Ce2Se2BrCl (P-4m2)

This crystal was derived from CeTeCl (P4/nmm) by replacing Te by Se, then making a 1 + 1 superlattice of Cl and Br (100) planes.

The geometry is from PBEsol (GPAW, 500 eV cutoff) under symmetry constraints. Single-point runs followed with PBEsol+SOC (VASP) and PBEsol+U (VASP; U = 4.5 eV on Ce f). Values from the machine-learned potential SevenNet-l3i5 follow a separate relaxation.

Computing times, on virtual CPUs of a shared Intel Xeon server
Method | k-points | One run
PBEsol (GPAW) | 9×9×5 | 3.1 min on 8 CPUs
PBEsol+SOC (VASP) | 9×9×5 | not given
PBEsol+U (VASP) | 9×9×5 | not given
r2SCAN (VASP) | 9×9×5 | not given
SevenNet-l3i5 | n/a | under 1 s on 1 CPU
One run is the wall time to compute the 6-atom cell from scratch, at fixed geometry with those k-points, plus any analysis of its bands, orbitals and charges, which differs between methods.

The formation energy's elemental references include the Br2 molecule. The density of states is a broadened average over interpolated bands, and can be 20% or more from the value at the Fermi level itself. The spins were started parallel, and another order may lie lower.

{"space_group": "P-4m2 (No. 115)", "abc_angstrom": [4.323, 4.323, 7.775], "angles": [90, 90, 90], "sites": [["Br", "1a", 0, 0, 0], ["Cl", "1b", 0.5, 0.5, 0], ["Se", "2g", 0.5, 0, 0.3572], ["Ce", "2g", 0, 0.5, 0.2679]]}

Property | Method and value
Formation energy (eV/atom) | PBEsol gives −1.850, SevenNet-l3i5 gives −1.864
Spin moment per atom (μB) | PBEsol gives 0.32, PBEsol+SOC gives 0.30, PBEsol+U gives 0.33
Volume per atom (Å³) | PBEsol gives 24.22, SevenNet-l3i5 gives 25.69
Bulk modulus (GPa) | SevenNet-l3i5 gives 56
Density of states within 0.4 eV of E_F (states/eV per atom) | PBEsol+SOC gives 2.38, PBEsol+U gives 0.93

It has no band gap in PBEsol. The hybrid HSE06 in the program VASP has no result, as it failed a test of convergence.

At 0 K, SevenNet-l3i5 finds no imaginary vibration in a supercell of 24 atoms.